Relaxed structures: HgZn2S3

In HgZn2S3, one Zn atom in 8 (site 1 of 2) was replaced by Mg, Al or Cu. All runs used one cell of 24 atoms, in which the atoms and the lattice relaxed.

HgZn2S3 (R3m), relaxed in r2SCAN+rVV10:
{"group": "R3m", "cell": {"a": 3.889, "c": 29.206}, "sites": [["Hg", "3a", 0, 0, 0.0033], ["S", "3a", 0, 0, 0.089], ["S", "3a", 0, 0, 0.2977], ["S", "3a", 0, 0, 0.5271], ["Zn", "3a", 0, 0, 0.2188], ["Zn", "3a", 0, 0, 0.4475]]}

Mg substituting for Zn (site 1 of 2) in HgZn2S3 (R3m), 1 in 8, relaxed in r2SCAN:
{"group": "R3m", "cell": {"a": 7.865, "c": 29.349}, "sites": [["Hg", "3a", 0, 0, 0.5029], ["Hg", "9b", 0.1682, 0.3364, 0.8365], ["Mg", "3a", 0, 0, 0.7188], ["S", "3a", 0, 0, 0.0272], ["S", "3a", 0, 0, 0.5893], ["S", "3a", 0, 0, 0.8009], ["S", "9b", 0.0003, 0.5001, 0.589], ["S", "9b", 0.0091, 0.5046, 0.0264], ["S", "9b", 0.1668, 0.3335, 0.1312], ["Zn", "3a", 0, 0, 0.9474], ["Zn", "9b", 0.0021, 0.501, 0.947], ["Zn", "9b", 0.1669, 0.3339, 0.0521]]}

Mg substituting for Zn (site 1 of 2) in HgZn2S3 (R3m), 1 in 8, relaxed in PBEsol:
{"group": "R3m", "cell": {"a": 7.822, "c": 29.092}, "sites": [["Hg", "3a", 0, 0, 0.5028], ["Hg", "9b", 0.1682, 0.3363, 0.8363], ["Mg", "3a", 0, 0, 0.7185], ["S", "3a", 0, 0, 0.0275], ["S", "3a", 0, 0, 0.5893], ["S", "3a", 0, 0, 0.8014], ["S", "9b", 0.0004, 0.5002, 0.5889], ["S", "9b", 0.0106, 0.5053, 0.0265], ["S", "9b", 0.1668, 0.3336, 0.1316], ["Zn", "3a", 0, 0, 0.9472], ["Zn", "9b", 0.0022, 0.5011, 0.9468], ["Zn", "9b", 0.1668, 0.3336, 0.0521]]}

Mg substituting for Zn (site 1 of 2) in HgZn2S3 (R3m), 1 in 8, relaxed in r2SCAN+rVV10:
{"group": "R3m", "cell": {"a": 7.822, "c": 29.265}, "sites": [["Hg", "3a", 0, 0, 0.0032], ["Hg", "9b", 0.1684, 0.3367, 0.3368], ["Mg", "3a", 0, 0, 0.2189], ["S", "3a", 0, 0, 0.0892], ["S", "3a", 0, 0, 0.3009], ["S", "3a", 0, 0, 0.5272], ["S", "9b", 0.0003, 0.5001, 0.089], ["S", "9b", 0.0091, 0.5046, 0.5263], ["S", "9b", 0.1668, 0.3336, 0.6311], ["Zn", "3a", 0, 0, 0.4474], ["Zn", "9b", 0.002, 0.501, 0.447], ["Zn", "9b", 0.1669, 0.3337, 0.552]]}

Al substituting for Zn (site 1 of 2) in HgZn2S3 (R3m), 1 in 8, relaxed in r2SCAN:
{"group": "R3m", "cell": {"a": 7.808, "c": 29.811}, "sites": [["Al", "3a", 0, 0, 0.7815], ["Hg", "3a", 0, 0, 0.9967], ["Hg", "9b", 0.0012, 0.5006, 0.9962], ["S", "3a", 0, 0, 0.4734], ["S", "3a", 0, 0, 0.7069], ["S", "3a", 0, 0, 0.9111], ["S", "9b", 0.0004, 0.5002, 0.7028], ["S", "9b", 0.0071, 0.5035, 0.4731], ["S", "9b", 0.1668, 0.3336, 0.2433], ["Zn", "3a", 0, 0, 0.5523], ["Zn", "9b", 0.001, 0.5005, 0.5535], ["Zn", "9b", 0.1699, 0.3399, 0.1127]]}

Al substituting for Zn (site 1 of 2) in HgZn2S3 (R3m), 1 in 8, relaxed in PBEsol:
{"group": "R3m", "cell": {"a": 7.777, "c": 29.461}, "sites": [["Al", "3a", 0, 0, 0.2188], ["Hg", "3a", 0, 0, 0.0033], ["Hg", "9b", 0.1678, 0.3357, 0.3367], ["S", "3a", 0, 0, 0.089], ["S", "3a", 0, 0, 0.2947], ["S", "3a", 0, 0, 0.5266], ["S", "9b", 0.0002, 0.5001, 0.0896], ["S", "9b", 0.1671, 0.3342, 0.6311], ["S", "9b", 0.1692, 0.3383, 0.8604], ["Zn", "3a", 0, 0, 0.4472], ["Zn", "9b", 0.0063, 0.5032, 0.2205], ["Zn", "9b", 0.167, 0.334, 0.7797]]}

Al substituting for Zn (site 1 of 2) in HgZn2S3 (R3m), 1 in 8, relaxed in r2SCAN+rVV10:
{"group": "R3m", "cell": {"a": 7.761, "c": 29.743}, "sites": [["Al", "3a", 0, 0, 0.2816], ["Hg", "3a", 0, 0, 0.4964], ["Hg", "9b", 0.0005, 0.5002, 0.496], ["S", "3a", 0, 0, 0.2071], ["S", "3a", 0, 0, 0.4111], ["S", "3a", 0, 0, 0.9735], ["S", "9b", 0.0004, 0.5002, 0.2028], ["S", "9b", 0.0062, 0.5031, 0.9733], ["S", "9b", 0.1669, 0.3337, 0.7434], ["Zn", "3a", 0, 0, 0.0522], ["Zn", "9b", 0.0007, 0.5003, 0.0535], ["Zn", "9b", 0.1697, 0.3395, 0.6127]]}

Cu substituting for Zn (site 1 of 2) in HgZn2S3 (R3m), 1 in 8, spin-polarized, relaxed in r2SCAN:
{"group": "R3m", "cell": {"a": 7.764, "c": 29.381}, "sites": [["Cu", "3a", 0, 0, 0.7813], ["Hg", "3a", 0, 0, 0.9962], ["Hg", "9b", 0.1693, 0.3385, 0.3299], ["S", "3a", 0, 0, 0.4727], ["S", "3a", 0, 0, 0.705], ["S", "3a", 0, 0, 0.9111], ["S", "9b", 0.0044, 0.5022, 0.4727], ["S", "9b", 0.1667, 0.3334, 0.2445], ["S", "9b", 0.1671, 0.3342, 0.0358], ["Zn", "3a", 0, 0, 0.5518], ["Zn", "9b", 0.003, 0.5015, 0.7817], ["Zn", "9b", 0.1667, 0.3334, 0.8849]]}

Cu substituting for Zn (site 1 of 2) in HgZn2S3 (R3m), 1 in 8, spin-polarized, relaxed in PBEsol:
{"group": "R3m", "cell": {"a": 7.711, "c": 29.109}, "sites": [["Cu", "3a", 0, 0, 0.2819], ["Hg", "3a", 0, 0, 0.4965], ["Hg", "9b", 0.1702, 0.3403, 0.83], ["S", "3a", 0, 0, 0.2054], ["S", "3a", 0, 0, 0.4112], ["S", "3a", 0, 0, 0.9724], ["S", "9b", 0.0059, 0.5029, 0.9724], ["S", "9b", 0.1667, 0.3334, 0.7445], ["S", "9b", 0.1674, 0.3348, 0.5355], ["Zn", "3a", 0, 0, 0.0519], ["Zn", "9b", 0.0038, 0.5019, 0.2819], ["Zn", "9b", 0.1667, 0.3333, 0.3849]]}

Cu substituting for Zn (site 1 of 2) in HgZn2S3 (R3m), 1 in 8, spin-polarized, relaxed in r2SCAN+rVV10:
{"group": "R3m", "cell": {"a": 7.72, "c": 29.297}, "sites": [["Cu", "3a", 0, 0, 0.7815], ["Hg", "3a", 0, 0, 0.9961], ["Hg", "9b", 0.1696, 0.3391, 0.3296], ["S", "3a", 0, 0, 0.4727], ["S", "3a", 0, 0, 0.7053], ["S", "3a", 0, 0, 0.9111], ["S", "9b", 0.0046, 0.5023, 0.4727], ["S", "9b", 0.1667, 0.3334, 0.2445], ["S", "9b", 0.1672, 0.3344, 0.0359], ["Zn", "3a", 0, 0, 0.5518], ["Zn", "9b", 0.0032, 0.5016, 0.7818], ["Zn", "9b", 0.1667, 0.3334, 0.8849]]}
